Relaxed structures: Co2Ge

In Co2Ge, every Co atom was replaced by Ni, Pd or Pt. Each began in the structure of Co2Ge, and the atoms and the lattice relaxed within its symmetry.

Pt2Ge (Pnma), held on the lattice of Co2Ge, relaxed in PBEsol (VASP):
{"group": "Pnma", "cell": {"a": 4.949, "b": 3.77, "c": 7.128}, "sites": [["Ge", "4c", 0.1955, 0.75, 0.1086], ["Pt", "4c", 0.0432, 0.75, 0.7955], ["Pt", "4c", 0.1632, 0.75, 0.4342]]}
